Relaxed structures: PbI2

Sheets with different numbers of (0001) layers were taken from layered PbI2, stacked as in the bulk. Each sheet stands free in vacuum, and its atoms and in-plane lattice relaxed.

PbI2 (P63mc), relaxed in PBE+D3(BJ):
{"group": "P6_3mc", "cell": {"a": 4.555, "c": 14.014}, "sites": [["I", "2a", 0, 0, 0.135], ["I", "2b", "1/3", "2/3", 0.365], ["Pb", "2b", "1/3", "2/3", 0]]}

A sheet of PbI2 (P63mc), 1 layer, relaxed in PBE+D3(BJ):
3
Lattice="4.55 0 0 -2.275 3.9404 0 0 0 16.7843" pbc="T T F"
I 2.275 1.313 6.486
Pb 0 2.627 8.392
I 0 0 10.298

A sheet of PbI2 (P63mc), 2 layers, relaxed in PBE+D3(BJ):
6
Lattice="4.552 0 0 -2.276 3.9422 0 0 0 23.7913" pbc="T T F"
I 2.276 1.314 6.479
Pb 0 2.628 8.381
I 0 0 10.278
I 0 2.628 13.513
Pb 2.276 1.314 15.409
I 0 0 17.312

A sheet of PbI2 (P63mc), 3 layers, relaxed in PBE+D3(BJ):
9
Lattice="4.5534 0 0 -2.2767 3.9433 0 0 0 30.7983" pbc="T T F"
I 2.277 1.314 6.48
Pb 0 2.629 8.382
I 0 0 10.278
I 0 2.629 13.506
Pb 2.277 1.314 15.399
I 0 0 17.292
I 2.277 1.314 20.521
Pb 0 2.629 22.416
I 0 0 24.318
